Relaxed structures: GaAlSb2

One point defect at a time was put into GaAlSb2: Ga vacancy; Al-on-Ga antisite; He interstitial. The perfect cell has 36 atoms. Its lattice was held, and the atoms relaxed.

GaAlSb2 (P3m1), relaxed in r2SCAN:
{"group": "P3m1", "cell": {"a": 4.339, "c": 7.153}, "sites": [["Al", "1a", 0, 0, 0.5002], ["Ga", "1c", "2/3", "1/3", 0.9989], ["Sb", "1a", 0, 0, 0.1249], ["Sb", "1c", "2/3", "1/3", 0.6262]]}

A neutral Ga vacancy in GaAlSb2 (P3m1), 36-atom cell, relaxed in r2SCAN:
{"group": "R3m", "cell": {"a": 13.017, "c": 21.459}, "sites": [["Al", "9b", 0.2116, 0.1058, 0.9434], ["Al", "9b", 0.2218, 0.4435, 0.2792], ["Al", "9b", 0.2221, 0.4441, 0.9442], ["Ga", "3a", 0, 0, 0.1124], ["Ga", "3a", 0, 0, 0.4456], ["Ga", "18c", 0, 0.3295, 0.7785], ["Sb", "3a", 0, 0, 0.2362], ["Sb", "3a", 0, 0, 0.5695], ["Sb", "3a", 0, 0, 0.8883], ["Sb", "9b", 0.2105, 0.1052, 0.7375], ["Sb", "9b", 0.2215, 0.1107, 0.0694], ["Sb", "9b", 0.2219, 0.1109, 0.403], ["Sb", "18c", 0.0022, 0.3345, 0.5697]]}

A neutral Ga vacancy in GaAlSb2 (P3m1), 36-atom cell, relaxed in PBEsol:
{"group": "R3m", "cell": {"a": 12.975, "c": 21.363}, "sites": [["Al", "9b", 0.2094, 0.1047, 0.9431], ["Al", "9b", 0.2218, 0.4436, 0.9441], ["Al", "9b", 0.222, 0.111, 0.6137], ["Ga", "3a", 0, 0, 0.1127], ["Ga", "3a", 0, 0, 0.445], ["Ga", "18c", 0.0052, 0.338, 0.4449], ["Sb", "3a", 0, 0, 0.2364], ["Sb", "3a", 0, 0, 0.569], ["Sb", "3a", 0, 0, 0.8833], ["Sb", "9b", 0.2016, 0.1008, 0.7393], ["Sb", "9b", 0.2215, 0.1107, 0.0693], ["Sb", "9b", 0.2222, 0.1111, 0.403], ["Sb", "18c", 0.0024, 0.3343, 0.5697]]}

A neutral Al-on-Ga antisite in GaAlSb2 (P3m1), 36-atom cell, relaxed in r2SCAN:
{"group": "R3m", "cell": {"a": 13.017, "c": 21.459}, "sites": [["Al", "3a", 0, 0, 0.7781], ["Al", "9b", 0.2221, 0.4442, 0.2776], ["Al", "9b", 0.2222, 0.4444, 0.6112], ["Al", "9b", 0.2222, 0.4444, 0.9443], ["Ga", "3a", 0, 0, 0.1114], ["Ga", "3a", 0, 0, 0.4449], ["Ga", "18c", 0.0003, 0.3335, 0.1115], ["Sb", "3a", 0, 0, 0.2357], ["Sb", "3a", 0, 0, 0.5691], ["Sb", "3a", 0, 0, 0.9028], ["Sb", "9b", 0.2218, 0.4436, 0.4026], ["Sb", "9b", 0.2222, 0.4443, 0.7363], ["Sb", "9b", 0.2222, 0.1111, 0.4028], ["Sb", "18c", 0.0001, 0.3334, 0.569]]}

A neutral Al-on-Ga antisite in GaAlSb2 (P3m1), 36-atom cell, relaxed in PBEsol:
{"group": "R3m", "cell": {"a": 12.975, "c": 21.363}, "sites": [["Al", "3a", 0, 0, 0.778], ["Al", "9b", 0.2221, 0.4442, 0.2776], ["Al", "9b", 0.2222, 0.4443, 0.6112], ["Al", "9b", 0.2222, 0.4444, 0.9443], ["Ga", "3a", 0, 0, 0.1113], ["Ga", "3a", 0, 0, 0.4448], ["Ga", "18c", 0.0003, 0.3334, 0.1114], ["Sb", "3a", 0, 0, 0.2357], ["Sb", "3a", 0, 0, 0.5691], ["Sb", "3a", 0, 0, 0.9029], ["Sb", "9b", 0.2217, 0.4433, 0.4027], ["Sb", "9b", 0.2222, 0.4443, 0.7364], ["Sb", "9b", 0.2222, 0.1111, 0.4029], ["Sb", "18c", 0.0001, 0.3334, 0.569]]}

A neutral He interstitial in GaAlSb2 (P3m1), 36-atom cell, relaxed in r2SCAN:
{"group": "R3m", "cell": {"a": 13.017, "c": 21.459}, "sites": [["Al", "9b", 0.1079, 0.554, 0.7217], ["Al", "9b", 0.111, 0.5555, 0.3894], ["Al", "9b", 0.111, 0.2221, 0.389], ["Ga", "9b", 0.2207, 0.1104, 0.5568], ["Ga", "9b", 0.2214, 0.1107, 0.2217], ["Ga", "9b", 0.2221, 0.4442, 0.5565], ["He", "3a", 0, 0, 0.112], ["Sb", "9b", 0.1078, 0.5539, 0.8473], ["Sb", "9b", 0.1111, 0.2221, 0.8478], ["Sb", "9b", 0.1111, 0.2221, 0.5142], ["Sb", "9b", 0.2205, 0.1103, 0.346], ["Sb", "9b", 0.222, 0.111, 0.6809], ["Sb", "9b", 0.2222, 0.4444, 0.6807]]}

A neutral He interstitial in GaAlSb2 (P3m1), 36-atom cell, relaxed in PBEsol:
{"group": "R3m", "cell": {"a": 12.975, "c": 21.363}, "sites": [["Al", "9b", 0.1079, 0.5539, 0.7216], ["Al", "9b", 0.111, 0.5555, 0.3895], ["Al", "9b", 0.111, 0.222, 0.389], ["Ga", "9b", 0.2206, 0.1103, 0.5568], ["Ga", "9b", 0.2213, 0.1107, 0.2214], ["Ga", "9b", 0.2221, 0.4442, 0.5564], ["He", "3a", 0, 0, 0.1119], ["Sb", "9b", 0.1078, 0.5539, 0.8473], ["Sb", "9b", 0.1111, 0.2221, 0.848], ["Sb", "9b", 0.1111, 0.2222, 0.5143], ["Sb", "9b", 0.2204, 0.1102, 0.3459], ["Sb", "9b", 0.222, 0.111, 0.6809], ["Sb", "9b", 0.2222, 0.4444, 0.6807]]}
